Relaxed structures: Sr6GaN5

In Sr6GaN5, one Sr atom in 12 was replaced by Y or Ba. All runs used one cell of 24 atoms, in which the atoms and the lattice relaxed.

Y substituting for Sr in Sr6GaN5 (P63/mcm), 1 in 12, relaxed in PBEsol (VASP):
24
Lattice="6.5438 0 0.0133 -3.2719 5.7272 -0.0067 0.0262 0 12.8489" pbc="T T T"
N 3.255 1.915 0.023
N -0.017 3.813 0.016
Sr 3.977 0 1.583
Sr 1.281 2.288 1.559
Sr 4.553 3.439 1.566
Ga 0.019 0 3.329
N 5.564 1.6 3.334
N 2.292 4.128 3.327
N 1.948 0 3.474
Sr 1.312 2.323 4.825
Sr 4.584 3.404 4.831
Y 3.811 0 4.896
N 3.361 1.726 6.303
N 0.089 4.002 6.296
Sr -1.247 2.279 7.955
Sr 2.024 3.448 7.962
Sr 2.654 0 8.07
N 0.954 1.659 9.514
N 4.226 4.068 9.52
Ga 0.023 0 9.606
N 4.681 0 9.636
Sr 2.627 0 11.32
Sr 5.243 2.29 11.26
Sr 1.971 3.438 11.253

Ba substituting for Sr in Sr6GaN5 (P63/mcm), 1 in 12, relaxed in PBEsol (VASP) (doubtful):
24
Lattice="6.6705 0 -0.0564 -3.3352 5.7587 0.0282 -0.1101 0 12.968" pbc="T T T"
Sr 3.98 0 1.551
Sr 1.417 2.339 1.587
Sr -1.918 3.42 1.616
N 1.899 0 3.136
Ga 0.011 0 3.186
N -0.892 1.669 3.226
N 2.443 4.09 3.198
Sr 4.591 3.393 4.834
Ba 3.932 0 4.864
Sr 1.256 2.366 4.863
N 3.208 1.968 6.494
N -0.127 3.79 6.522
Sr 2.582 0 8.086
Sr 5.17 2.352 8.087
Sr 1.835 3.407 8.115
N 4.662 0 9.661
Ga 6.561 0 9.681
N 0.848 1.635 9.747
N 4.183 4.123 9.719
Sr 2.631 0 11.331
Sr -1.439 2.349 11.386
Sr 1.897 3.41 11.357
N 3.269 1.916 12.929
N -0.067 3.843 12.957
